Relaxed structures: HfSeS

In a sheet of HfSeS, every S atom was replaced by O or Te. Each began in the structure of HfSeS, and the atoms and the in-plane lattice relaxed within its symmetry.

A sheet of HfSeS, relaxed in RPBE (GPAW):
3
Lattice="3.7495 0 0 -1.8748 3.2472 0 0 0 16.0301" pbc="T T F"
Se 0 0 6.503
Hf 1.875 1.082 8.132
S 0 2.165 9.526

A sheet of HfSeS, relaxed in rSCAN (GPAW):
3
Lattice="3.7074 0 0 -1.8537 3.2107 0 0 0 16.0301" pbc="T T F"
Se 0 0 6.528
Hf 1.854 1.07 8.128
S 0 2.14 9.505

A sheet of HfSeO, relaxed in PBEsol (VASP):
3
Lattice="3.4139 0 0 -1.7069 2.9565 0 0 0 15.7849" pbc="T T F"
Se 0 0 6.504
Hf 1.707 0.986 8.242
O 0 1.971 9.037

A sheet of HfSeO, relaxed in RPBE (GPAW):
3
Lattice="3.4936 0 0 -1.7468 3.0255 0 0 0 15.7849" pbc="T T F"
Se 0 0 6.488
Hf 1.747 1.009 8.238
O 0 2.017 9.057

A sheet of HfSeO, relaxed in rSCAN (GPAW):
3
Lattice="3.4504 0 0 -1.7252 2.9881 0 0 0 15.7849" pbc="T T F"
Se 0 0 6.512
Hf 1.725 0.996 8.236
O 0 1.992 9.035

A sheet of HfTeSe, relaxed in RPBE (GPAW):
3
Lattice="3.929 0 0 -1.9645 3.4026 0 0 0 16.2566" pbc="T T F"
Se 0 0 6.57
Hf 1.965 1.134 8.047
Te 0 2.268 9.892

A sheet of HfTeSe, relaxed in rSCAN (GPAW):
3
Lattice="3.8886 0 0 -1.9443 3.3676 0 0 0 16.2566" pbc="T T F"
Se 0 0 6.597
Hf 1.944 1.123 8.045
Te 0 2.245 9.866
